WReTe4 (Pmmn)

WReTe4 was built from MoReTe4 (Pmmn; itself made from MoTe2 by substitution) by replacing Mo by W.

Method
We optimised the atoms and lattice with plane-wave rev-vdW-DF2 in VASP, keeping the symmetry.

Computing times, on virtual CPUs of a shared Intel Xeon server
Method | k-points | One run
rev-vdW-DF2 (VASP) | 9×2×5 | 2.3 min on 12 CPUs
r2SCAN+rVV10 (VASP) | 9×2×5 | 3.8 min on 16 CPUs
TM (VASP) | 9×2×5 | 8.5 min on 2 CPUs
HSE06 (VASP) | 5×1×3 | 6 min on 12 CPUs
sX-LDA (VASP) | 5×1×3 | 11 min on 12 CPUs
One run is the wall time to compute the 12-atom cell from scratch, at fixed geometry with those k-points, plus any analysis of its bands, orbitals and charges, which differs between methods.

A machine-learned potential finds that this structure, once disturbed, distorts and gains at least 9 meV per atom. The density of states is a broadened average over interpolated bands, and can be 20% or more from the value at the Fermi level itself.

Structure
The crystal is orthorhombic (Pmmn). Its primitive cell in POSCAR format:
WReTe4
1.0
3.4142 0 0
0 14.5613 0
0 0 6.2284
W Te Re
2 8 2
Direct
0.5 0.5 0.4832
0 0 0.5168
0 0.1114 0.8929
0.5 0.6114 0.1071
0.5 0.3886 0.1071
0 0.8886 0.8929
0.5 0.1387 0.3997
0 0.6387 0.6003
0 0.3613 0.6003
0.5 0.8613 0.3997
0 0.5 0.8783
0.5 0 0.1217

Stability
In rev-vdW-DF2 it is unstable against its elements.

Properties
Formation energy (eV/atom): rev-vdW-DF2 gives 0.058
Volume per atom (Å³): rev-vdW-DF2 gives 25.80
Density of states within 0.4 eV of E_F (states/eV per atom): rev-vdW-DF2 gives 0.36

It has no band gap in rev-vdW-DF2, and the states at the Fermi level are mainly Re d and W d.